Hf2ZrSnO8 (Pm)

This crystal was derived from HfZrO4 (P21/m; itself made from ZrO2 by substitution) by replacing 50% of the Zr by Sn in an ordered pattern.

Method
Quantum ESPRESSO relaxed the cell in PBE, with PseudoDojo 0.4.1 norm-conserving PBE pseudopotentials, cutoffs of 80 Ry for the orbitals and 320 Ry for the density, and Gaussian smearing of 0.02 eV. That geometry also served for the hybrid HSE06@PBE (GPAW) and LAK (VASP).

Computing times, on virtual CPUs of a shared server
Method | k-points | One run
PBE (Quantum ESPRESSO) | 5×7×3 | 2.5 min on 8 CPUs
LAK (VASP) | 5×7×3 | not given
HSE06@PBE (GPAW) | 3×4×2 | not given
One run is the wall time to compute the 12-atom cell from scratch, at fixed geometry with those k-points, plus any analysis of its bands, orbitals and charges, which differs between methods.

A machine-learned potential finds that this structure, once disturbed, distorts and gains at least 11 meV per atom.

Properties
Method | Band gap (eV) | Formation energy (eV/atom) | Volume per atom (Å³) | Harmonic-mean electron mass (m_e)
PBE | 2.61 | −2.913 | 11.56 | 0.462
HSE06@PBE | 4.18 | n/a | n/a | n/a
LAK | 3.40 | n/a | n/a | 0.491

In PBE the gap is indirect; the valence edge is mainly O p; the conduction edge is mainly Sn s and O p. PBE in the program VASP has no result, as its relaxation didn't settle in 14 steps. The machine-learned potential SevenNet-0 has no result, as it relaxes the crystal to another structure.

Structure
data_Hf2ZrSnO8
_symmetry_space_group_name_H-M 'Pm'
_symmetry_Int_Tables_number 6
_cell_length_a 5.337
_cell_length_b 3.581
_cell_length_c 7.258
_cell_angle_alpha 90
_cell_angle_beta 90.07
_cell_angle_gamma 90
loop_
_atom_site_label
_atom_site_fract_x
_atom_site_fract_y
_atom_site_fract_z
O1 0.0625 0.5 0.3759
O2 0.5661 0.5 0.3839
O3 0.4336 0 0.126
O4 0.9243 0 0.1266
O5 0.0645 0.5 0.8749
O6 0.5645 0.5 0.8642
O7 0.4421 0 0.6226
O8 0.9458 0 0.624
Sn1 0.237 0.5 0.1263
Zr1 0.7518 0 0.8717
Hf1 0.7501 0 0.3789
Hf2 0.2576 0.5 0.6249